Relaxed structures: CH6F6N3P

In CH6F6N3P, every P atom was replaced by As, Sb or Bi. Each began in the structure of CH6F6N3P, and the atoms and the lattice relaxed within its symmetry.

CH6F6N3P (R-3m), relaxed in HSE06+D3 (VASP):
{"group": "R-3m", "cell": {"a": 8.243, "c": 16.076}, "sites": [["C", "6c", 0, 0, 0.2466], ["F", "18h", 0.0922, 0.1845, 0.442], ["F", "18h", 0.0923, 0.1847, 0.0579], ["H", "36i", 0.0246, 0.2581, 0.7525], ["N", "18h", 0.0928, 0.1856, 0.7534], ["P", "3a", 0, 0, 0], ["P", "3b", 0, 0, 0.5]]}

CH6F6N3P (R-3m), relaxed in rVV10 (our DFT code):
{"group": "R-3m", "cell": {"a": 8.222, "c": 16.028}, "sites": [["C", "6c", 0, 0, 0.2465], ["F", "18h", 0.0943, 0.1886, 0.4406], ["F", "18h", 0.0945, 0.1891, 0.0593], ["H", "36i", 0.0251, 0.2616, 0.7526], ["N", "18h", 0.094, 0.1881, 0.7536], ["P", "3a", 0, 0, 0], ["P", "3b", 0, 0, 0.5]]}

CH6F6N3P (R-3m), relaxed in r2SCAN+D3(BJ) (our DFT code):
{"group": "R-3m", "cell": {"a": 8.176, "c": 15.884}, "sites": [["C", "6c", 0, 0, 0.2468], ["F", "18h", 0.0932, 0.1864, 0.4412], ["F", "18h", 0.0933, 0.1867, 0.0588], ["H", "36i", 0.0248, 0.2605, 0.7523], ["N", "18h", 0.0937, 0.1875, 0.7533], ["P", "3a", 0, 0, 0], ["P", "3b", 0, 0, 0.5]]}

CH6F6N3P (R-3m), relaxed in r2SCAN+D4 (our DFT code):
{"group": "R-3m", "cell": {"a": 8.182, "c": 15.943}, "sites": [["C", "6c", 0, 0, 0.2467], ["F", "18h", 0.0931, 0.1862, 0.4414], ["F", "18h", 0.0933, 0.1865, 0.0586], ["H", "36i", 0.0248, 0.2604, 0.7524], ["N", "18h", 0.0937, 0.1874, 0.7533], ["P", "3a", 0, 0, 0], ["P", "3b", 0, 0, 0.5]]}

CH6F6N3As (R-3m), relaxed in rVV10 (our DFT code):
{"group": "R-3m", "cell": {"a": 8.373, "c": 16.166}, "sites": [["As", "3a", 0, 0, 0], ["As", "3b", 0, 0, 0.5], ["C", "6c", 0, 0, 0.2464], ["F", "18h", 0.1001, 0.2003, 0.4362], ["F", "18h", 0.1005, 0.201, 0.0635], ["H", "36i", 0.0243, 0.2567, 0.7529], ["N", "18h", 0.0924, 0.1848, 0.7537]]}

CH6F6N3As (R-3m), relaxed in r2SCAN+D3(BJ) (our DFT code):
{"group": "R-3m", "cell": {"a": 8.314, "c": 16.031}, "sites": [["As", "3a", 0, 0, 0], ["As", "3b", 0, 0, 0.5], ["C", "6c", 0, 0, 0.2466], ["F", "18h", 0.0985, 0.1971, 0.4373], ["F", "18h", 0.0988, 0.1976, 0.0626], ["H", "36i", 0.0241, 0.256, 0.7527], ["N", "18h", 0.0922, 0.1845, 0.7534]]}

CH6F6N3As (R-3m), relaxed in r2SCAN+D4 (our DFT code):
{"group": "R-3m", "cell": {"a": 8.319, "c": 16.085}, "sites": [["As", "3a", 0, 0, 0], ["As", "3b", 0, 0, 0.5], ["C", "6c", 0, 0, 0.2465], ["F", "18h", 0.0985, 0.197, 0.4375], ["F", "18h", 0.0988, 0.1975, 0.0624], ["H", "36i", 0.0241, 0.2559, 0.7527], ["N", "18h", 0.0922, 0.1844, 0.7535]]}

CH6F6N3Sb (R-3m), relaxed in rVV10 (our DFT code):
{"group": "R-3m", "cell": {"a": 8.55, "c": 16.3}, "sites": [["C", "6c", 0, 0, 0.2464], ["F", "18h", 0.1065, 0.2129, 0.4314], ["F", "18h", 0.1068, 0.2136, 0.0683], ["H", "36i", 0.0229, 0.2507, 0.7533], ["N", "18h", 0.0905, 0.1811, 0.7537], ["Sb", "3a", 0, 0, 0], ["Sb", "3b", 0, 0, 0.5]]}

CH6F6N3Sb (R-3m), relaxed in r2SCAN+D3(BJ) (our DFT code):
{"group": "R-3m", "cell": {"a": 8.492, "c": 16.169}, "sites": [["C", "6c", 0, 0, 0.2466], ["F", "18h", 0.1051, 0.2103, 0.4323], ["F", "18h", 0.1054, 0.2107, 0.0675], ["H", "36i", 0.0227, 0.25, 0.7531], ["N", "18h", 0.0904, 0.1807, 0.7535], ["Sb", "3a", 0, 0, 0], ["Sb", "3b", 0, 0, 0.5]]}

CH6F6N3Sb (R-3m), relaxed in r2SCAN+D4 (our DFT code):
{"group": "R-3m", "cell": {"a": 8.498, "c": 16.241}, "sites": [["C", "6c", 0, 0, 0.2464], ["F", "18h", 0.1051, 0.2102, 0.4326], ["F", "18h", 0.1053, 0.2105, 0.0672], ["H", "36i", 0.0228, 0.2498, 0.7532], ["N", "18h", 0.0903, 0.1806, 0.7537], ["Sb", "3a", 0, 0, 0], ["Sb", "3b", 0, 0, 0.5]]}

CH6F6N3Bi (R-3m), relaxed in rVV10 (our DFT code):
{"group": "R-3m", "cell": {"a": 8.669, "c": 16.33}, "sites": [["Bi", "3a", 0, 0, 0], ["Bi", "3b", 0, 0, 0.5], ["C", "6c", 0, 0, 0.2463], ["F", "18h", 0.1099, 0.555, 0.7386], ["F", "18h", 0.1108, 0.5554, 0.0937], ["H", "36i", 0.0222, 0.247, 0.7535], ["N", "18h", 0.0893, 0.1787, 0.754]]}

CH6F6N3Bi (R-3m), relaxed in r2SCAN+D3(BJ) (our DFT code):
{"group": "R-3m", "cell": {"a": 8.615, "c": 16.222}, "sites": [["Bi", "3a", 0, 0, 0], ["Bi", "3b", 0, 0, 0.5], ["C", "6c", 0, 0, 0.2465], ["F", "18h", 0.1095, 0.2191, 0.4286], ["F", "18h", 0.1099, 0.2198, 0.071], ["H", "36i", 0.0221, 0.2462, 0.7533], ["N", "18h", 0.0891, 0.1782, 0.7536]]}

CH6F6N3Bi (R-3m), relaxed in r2SCAN+D4 (our DFT code):
{"group": "R-3m", "cell": {"a": 8.619, "c": 16.29}, "sites": [["Bi", "3a", 0, 0, 0], ["Bi", "3b", 0, 0, 0.5], ["C", "6c", 0, 0, 0.2465], ["F", "18h", 0.1095, 0.2191, 0.4289], ["F", "18h", 0.1098, 0.2197, 0.0707], ["H", "36i", 0.0221, 0.2461, 0.7534], ["N", "18h", 0.0891, 0.1781, 0.7536]]}

CH6F6N3As (R-3m), held on the lattice of CH6F6N3P, relaxed in HSE06+D3 (VASP):
{"group": "R-3m", "cell": {"a": 8.242, "c": 16.078}, "sites": [["As", "3a", 0, 0, 0], ["As", "3b", 0, 0, 0.5], ["C", "6c", 0, 0, 0.2467], ["F", "18h", 0.0992, 0.1984, 0.4373], ["F", "18h", 0.0995, 0.1991, 0.0625], ["H", "36i", 0.0241, 0.2575, 0.7528], ["N", "18h", 0.0927, 0.1855, 0.7533]]}

CH6F6N3As (R-3m), held on the lattice of CH6F6N3P, relaxed in rVV10 (our DFT code):
{"group": "R-3m", "cell": {"a": 8.222, "c": 16.028}, "sites": [["As", "3a", 0, 0, 0], ["As", "3b", 0, 0, 0.5], ["C", "6c", 0, 0, 0.2467], ["F", "18h", 0.1015, 0.203, 0.4355], ["F", "18h", 0.1021, 0.2043, 0.0641], ["H", "36i", 0.0246, 0.261, 0.7528], ["N", "18h", 0.094, 0.188, 0.7534]]}

CH6F6N3As (R-3m), held on the lattice of CH6F6N3P, relaxed in r2SCAN+D3(BJ) (our DFT code):
{"group": "R-3m", "cell": {"a": 8.176, "c": 15.888}, "sites": [["As", "3a", 0, 0, 0], ["As", "3b", 0, 0, 0.5], ["C", "6c", 0, 0, 0.2469], ["F", "18h", 0.0999, 0.1997, 0.4366], ["F", "18h", 0.1003, 0.2007, 0.0632], ["H", "36i", 0.0244, 0.26, 0.7525], ["N", "18h", 0.0937, 0.1874, 0.7531]]}

CH6F6N3As (R-3m), held on the lattice of CH6F6N3P, relaxed in r2SCAN+D4 (our DFT code):
{"group": "R-3m", "cell": {"a": 8.181, "c": 15.948}, "sites": [["As", "3a", 0, 0, 0], ["As", "3b", 0, 0, 0.5], ["C", "6c", 0, 0, 0.2468], ["F", "18h", 0.0998, 0.1996, 0.4368], ["F", "18h", 0.1003, 0.2005, 0.063], ["H", "36i", 0.0244, 0.2599, 0.7526], ["N", "18h", 0.0936, 0.1873, 0.7532]]}
